Crystal record: PbSiSn2 (Cm)

PbSiSn2 was modelled from SiSn (Cm; itself made from Si by substitution) by replacing 50% of the Si by Pb in an ordered pattern.

We optimised the atoms and lattice with plane-wave PBEsol in VASP, keeping the symmetry. For comparison we relaxed it with the machine-learned potential PET-OMat-S.

Computing times, on virtual CPUs of a shared server
Method | k-points | One run
PBEsol (VASP) | 9×9×5 | 3.2 min on 16 CPUs
PET-OMat-S | n/a | under 1 s on 1 CPU
One run is the wall time to compute the 8-atom cell from scratch, at fixed geometry with those k-points, plus any analysis of its bands, orbitals and charges, which differs between methods.

The density of states is a broadened average over interpolated bands, and can be 20% or more from the value at the Fermi level itself.

The crystal is monoclinic (Cm). Its primitive cell in extended XYZ format, in Å:
8
Lattice="-6.478 -4.2864 -0.0285 -7.7677 -0.0037 -0.0285 1.2884 0.388 -7.7069" pbc="T T T"
Pb -3.773 -1.136 -3.496
Pb -7.788 -2.345 -6.76
Si -11.653 -3.509 -4.83
Si -1.246 -0.375 -2.946
Sn -10.53 -3.171 -7.143
Sn -5.223 -1.573 -1.013
Sn 0.123 0.037 -5.123
Sn -7.855 -2.366 -1.657

Formation energy (eV/atom): PBEsol gives 0.207, PET-OMat-S gives 0.207
Volume per atom (Å³): PBEsol gives 32.07, PET-OMat-S gives 33.69
Bulk modulus (GPa): PET-OMat-S gives 38
Density of states within 0.4 eV of E_F (states/eV per atom): PBEsol gives 0.14

It has no band gap in PBEsol.

At 0 K, PET-OMat-S finds no imaginary vibration in a supercell of 64 atoms. In PBEsol it is unstable against its elements.